Relaxed structures: SnSi2CGe2

Films of SnSi2CGe2 with (100) faces were cut to different thicknesses. Each has the bulk's composition, and bare surfaces. Indices refer to the conventional cell of the ordered crystal (Imm2). The in-plane lattice was held at the bulk's, and all atoms relaxed.

The (100) surface of SnSi2CGe2 (Imm2), 3.6 Å film, relaxed in PBEsol (GPAW):
12
Lattice="16.4696 0 0 0 3.844 0 0 0 14.8067" pbc="T T F"
Ge 15.239 0 5.119
Si 14.043 1.922 5.833
C 12.297 1.922 6.2
Ge 8.747 0 6.427
Sn 11.328 0 6.388
Si 0.106 0 7.06
Si 8.341 1.922 7.746
Ge 0.512 1.922 8.38
Sn 3.093 1.922 8.419
C 4.063 0 8.607
Si 5.808 0 8.973
Ge 7.005 1.922 9.688

The (100) surface of SnSi2CGe2 (Imm2), 5.4 Å film, relaxed in PBEsol (GPAW):
18
Lattice="16.4696 0 0 0 3.844 0 0 0 16.6135" pbc="T T F"
Ge 9.91 0 5.901
Ge 14.862 0 5.956
Sn 2.81 1.922 6.574
Si 13.662 1.922 6.876
Si 8.95 1.922 6.984
C 3.798 0 7.6
Si 5.58 0 8.307
Sn 11.19 0 8.307
Si 15.697 0 8.307
Ge 0.729 1.922 8.307
Ge 6.894 1.922 8.307
C 12.504 1.922 8.307
C 3.798 0 9.013
Si 8.95 1.922 9.63
Si 13.662 1.922 9.737
Sn 2.81 1.922 10.04
Ge 9.91 0 10.713
Ge 14.862 0 10.658

The (100) surface of SnSi2CGe2 (Imm2), 7.2 Å film, relaxed in PBEsol (GPAW):
24
Lattice="16.4696 0 0 0 3.844 0 0 0 18.4202" pbc="T T F"
Ge 15.036 0 5.992
Si 8.446 1.922 6.224
C 3.758 0 6.845
Sn 2.813 1.922 6.949
Ge 9.477 0 7.17
Si 14.189 1.922 7.247
Ge 6.638 1.922 7.835
Si 5.207 0 7.957
Sn 11.833 0 8.255
Si 15.866 0 8.372
C 12.954 1.922 8.625
Ge 0.835 1.922 8.67
C 4.719 0 9.795
Ge 9.069 0 9.751
Si 7.631 1.922 10.048
Sn 3.599 1.922 10.165
Si 13.441 1.922 10.464
Ge 14.873 0 10.585
Si 5.954 0 11.174
Ge 1.242 1.922 11.25
Sn 11.048 0 11.471
C 11.993 1.922 11.575
Si 0.211 0 12.196
Ge 6.802 1.922 12.428
